Relaxed structures: CaTe

Hydrostatic pressure was applied to CaTe. The atoms and the lattice relaxed at each pressure.

CaTe (Fm-3m), relaxed in PBEsol+D3(BJ)+SOC (VASP):
{"group": "Fm-3m", "cell": {"a": 6.199}, "sites": [["Ca", "4a", 0, 0, 0], ["Te", "4b", 0, 0, 0.5]]}

CaTe (Fm-3m), relaxed in r2SCAN+D3(BJ) (VASP):
{"group": "Fm-3m", "cell": {"a": 6.344}, "sites": [["Ca", "4a", 0, 0, 0], ["Te", "4b", 0, 0, 0.5]]}

CaTe (Fm-3m), at 2 GPa, relaxed in PBEsol (GPAW):
{"group": "Fm-3m", "cell": {"a": 6.204}, "sites": [["Ca", "4a", 0, 0, 0], ["Te", "4b", 0, 0, 0.5]]}

CaTe (Fm-3m), at 2 GPa, relaxed in PBEsol+D3(BJ)+SOC (VASP):
{"group": "Fm-3m", "cell": {"a": 6.114}, "sites": [["Ca", "4a", 0, 0, 0], ["Te", "4b", 0, 0, 0.5]]}

CaTe (Fm-3m), at 2 GPa, relaxed in r2SCAN+D3(BJ) (VASP):
{"group": "Fm-3m", "cell": {"a": 6.253}, "sites": [["Ca", "4a", 0, 0, 0], ["Te", "4b", 0, 0, 0.5]]}

CaTe (Fm-3m), at 2 GPa, relaxed in LDA (CP2K):
{"group": "Fm-3m", "cell": {"a": 6.145}, "sites": [["Ca", "4a", 0, 0, 0], ["Te", "4b", 0, 0, 0.5]]}

CaTe (Fm-3m), at 4 GPa, relaxed in PBEsol (GPAW):
{"group": "Fm-3m", "cell": {"a": 6.126}, "sites": [["Ca", "4a", 0, 0, 0], ["Te", "4b", 0, 0, 0.5]]}

CaTe (Fm-3m), at 4 GPa, relaxed in PBEsol+D3(BJ)+SOC (VASP):
{"group": "Fm-3m", "cell": {"a": 6.042}, "sites": [["Ca", "4a", 0, 0, 0], ["Te", "4b", 0, 0, 0.5]]}

CaTe (Fm-3m), at 4 GPa, relaxed in r2SCAN+D3(BJ) (VASP):
{"group": "Fm-3m", "cell": {"a": 6.175}, "sites": [["Ca", "4a", 0, 0, 0], ["Te", "4b", 0, 0, 0.5]]}

CaTe (Fm-3m), at 4 GPa, relaxed in LDA (CP2K):
{"group": "Fm-3m", "cell": {"a": 6.073}, "sites": [["Ca", "4a", 0, 0, 0], ["Te", "4b", 0, 0, 0.5]]}

CaTe (Fm-3m), at 6 GPa, relaxed in PBEsol (GPAW):
{"group": "Fm-3m", "cell": {"a": 6.058}, "sites": [["Ca", "4a", 0, 0, 0], ["Te", "4b", 0, 0, 0.5]]}

CaTe (Fm-3m), at 6 GPa, relaxed in PBEsol+D3(BJ)+SOC (VASP):
{"group": "Fm-3m", "cell": {"a": 5.979}, "sites": [["Ca", "4a", 0, 0, 0], ["Te", "4b", 0, 0, 0.5]]}

CaTe (Fm-3m), at 6 GPa, relaxed in r2SCAN+D3(BJ) (VASP):
{"group": "Fm-3m", "cell": {"a": 6.108}, "sites": [["Ca", "4a", 0, 0, 0], ["Te", "4b", 0, 0, 0.5]]}

CaTe (Fm-3m), at 6 GPa, relaxed in LDA (CP2K):
{"group": "Fm-3m", "cell": {"a": 6.01}, "sites": [["Ca", "4a", 0, 0, 0], ["Te", "4b", 0, 0, 0.5]]}

CaTe (Fm-3m), at 8 GPa, relaxed in PBEsol (GPAW):
{"group": "Fm-3m", "cell": {"a": 5.999}, "sites": [["Ca", "4a", 0, 0, 0], ["Te", "4b", 0, 0, 0.5]]}

CaTe (Fm-3m), at 8 GPa, relaxed in PBEsol+D3(BJ)+SOC (VASP):
{"group": "Fm-3m", "cell": {"a": 5.923}, "sites": [["Ca", "4a", 0, 0, 0], ["Te", "4b", 0, 0, 0.5]]}

CaTe (Fm-3m), at 8 GPa, relaxed in r2SCAN+D3(BJ) (VASP):
{"group": "Fm-3m", "cell": {"a": 6.049}, "sites": [["Ca", "4a", 0, 0, 0], ["Te", "4b", 0, 0, 0.5]]}

CaTe (Fm-3m), at 8 GPa, relaxed in LDA (CP2K):
{"group": "Fm-3m", "cell": {"a": 5.954}, "sites": [["Ca", "4a", 0, 0, 0], ["Te", "4b", 0, 0, 0.5]]}
